Tetragonal Rb2CoAs2O7 from first principles

The starting structure is that of K2CuP2O7 (P21212), with Cu replaced by Co, P replaced by As, and K replaced by Rb.

VASP relaxed the atoms and the lattice in PBE+U, with PBE PAW potentials (O, Co, As, Rb_sv), a 520 eV cutoff, Gaussian smearing of 0.05 eV, U = 3.32 eV on Co d and 3×3×4 k-points along the computed cell's own vectors. r2SCAN was run once at that geometry, with no U, from the same starting spins. The spins are collinear and spin–orbit coupling is left out, so no moment has an orbital part. An atom's moment is the part within a sphere round it, so the atoms' moments needn't add up to the cell's. In a test, such moments on V to Ni lay typically 0.2 to 0.4 μB from measured ordered moments. In a test, a search of spin orders like the one below ended with antiparallel spins for three in four known antiferromagnets, and with parallel ones for seven in eight ferromagnets.

Computing times, on virtual CPUs of a shared server
Method | k-points | Work | Runs | Total CPU time
PBE+U (VASP) | 3×3×4 | 1 cell of 24 atoms, relaxed | 4 | 65 min
r2SCAN (VASP) | 3×3×4 | 1 cell of 24 atoms, fixed geometry | 1 | 44 min
A total includes any relaxation, mostly from another method's geometry, and further runs for band edges, spin states, other properties or references, whose cells and meshes can differ.

The PBE+U formation energy is against the pure elements, each relaxed by the same method but with no U on Co. It includes the fitted corrections of Wang et al. (2021) that the Materials Project uses: −0.687 eV for each O and −1.638 eV for each Co. In a test on known compounds, such values lay typically 0.05 eV per atom from measured enthalpies, and over 0.18 in one case of ten. It doesn't show whether the crystal is stable against other compounds.

The crystal is tetragonal (P-421m). Its 24-atom cell in POSCAR format:
Rb2CoAs2O7
1.0
8.4109 0 0
0 8.4109 0
0 0 6.2074
O Co As Rb
14 2 4 4
Direct
0 0.5 0.6508
0.5 0 0.3492
0.6872 0.42 0.6648
0.1872 0.08 0.3352
0.3128 0.58 0.6648
0.8128 0.92 0.3352
0.42 0.3128 0.3352
0.92 0.1872 0.6648
0.58 0.6872 0.3352
0.08 0.8128 0.6648
0.1398 0.6398 0.2674
0.6398 0.8602 0.7326
0.8602 0.3602 0.2674
0.3602 0.1398 0.7326
0.5 0.5 0.5
0 0 0.5
0.1409 0.6409 0.5375
0.6409 0.8591 0.4625
0.8591 0.3591 0.5375
0.3591 0.1409 0.4625
0.8352 0.6648 0.01
0.3352 0.8352 0.99
0.1648 0.3352 0.01
0.6648 0.1648 0.99

Spin moments in μB, in the same order of atoms:
PBE+U: 0.00 0.00 0.03 −0.03 0.03 −0.03 0.03 −0.03 0.03 −0.03 0.00 0.00 0.00 0.00 2.72 −2.72 0.00 0.00 0.00 0.00 0.00 0.00 0.00 0.00
r2SCAN: 0.00 0.00 0.04 −0.04 0.04 −0.04 0.04 −0.04 0.04 −0.04 0.00 0.00 0.00 0.00 2.67 −2.67 0.00 0.00 0.00 0.00 0.00 0.00 0.00 0.00

Property | Method and value
Net spin moment of the 24-atom cell | PBE+U gives 0.00 μB, r2SCAN gives 0.00 μB
Formation energy | PBE+U gives −1.878 eV/atom
Volume | PBE+U gives 18.30 Å³ per atom

In PBE+U the state given has antiparallel spins that cancel, and a gap at the computed k-points. Its spins started with sizes of 4 μB on Co. The crystal was first relaxed from a start with parallel spins, and one other pattern of signs was then tried at that geometry. That lay 6 meV per atom of Co below the first state, so it was relaxed in its turn and is the one given. The first had parallel spins, with a net moment of 6.00 μB for this cell. So small a difference leaves the true order open. The relaxation kept the symmetry of the atoms and their starting spins. Any distortions of under 0.02 Å were then averaged out. The crystal started in the space group P21212 and ended in P-421m. That change may belong to this one state at 0 K, and need not be seen in a sample.